Computed properties of CoRuSn4 (P4/mmm)

CoRuSn4 was modelled from CoNiSi4 (P4/mmm; itself made from NiSi2 by substitution) by replacing Si by Sn, then replacing Ni by Ru.

Method
VASP relaxed the cell in PBEsol, with PBE PAW potentials (Co, Ru_pv, Sn_d), a 450 eV cutoff, Gaussian smearing of 0.1 eV. A copy was also relaxed with the machine-learned potential MACE-MPA-0.

Computing times, on virtual CPUs of a shared server
Method | k-points | One run
PBEsol (VASP) | 9×9×7 | 1.8 min on 1 CPU
r2SCAN+rVV10 (VASP) | 9×9×7 | 4.5 min on 2 CPUs
MACE-MPA-0 | n/a | under 1 s on 1 CPU
One run is the wall time to compute the 6-atom cell from scratch, at fixed geometry with those k-points, plus any analysis of its bands, orbitals and charges, which differs between methods.

The density of states is a broadened average over interpolated bands, and can be 20% or more from the value at the Fermi level itself. The properties listed below are for a state with no moment on Co.

Structure
data_CoRuSn4
_symmetry_space_group_name_H-M 'P4/mmm'
_symmetry_Int_Tables_number 123
_cell_length_a 4.393
_cell_length_b 4.393
_cell_length_c 6.232
_cell_angle_alpha 90
_cell_angle_beta 90
_cell_angle_gamma 90
loop_
_atom_site_label
_atom_site_fract_x
_atom_site_fract_y
_atom_site_fract_z
Sn1 0 0.5 0.2417
Co1 0 0 0
Ru1 0.5 0.5 0.5

Stability
At 0 K, PBEsol finds no imaginary vibration at the zone centre.

Properties
Property | PBEsol | MACE-MPA-0
Formation energy (eV/atom) | −0.105 | −0.095
Volume per atom (Å³) | 20.05 | 20.49
Bulk modulus (GPa) | n/a | 94
Density of states at E_F (states/eV per atom) | 0.72 | n/a
Shear modulus (GPa) | n/a | 30
Debye temperature from elasticity (K) | n/a | 229
Highest phonon at Γ (cm⁻¹) | 190 | 169

It has no band gap in PBEsol, and the states at the Fermi level are mainly Co d and Ru d. Local-orbital RPBE in the program SIESTA disagrees on the formation energy, giving 0.080 eV/atom.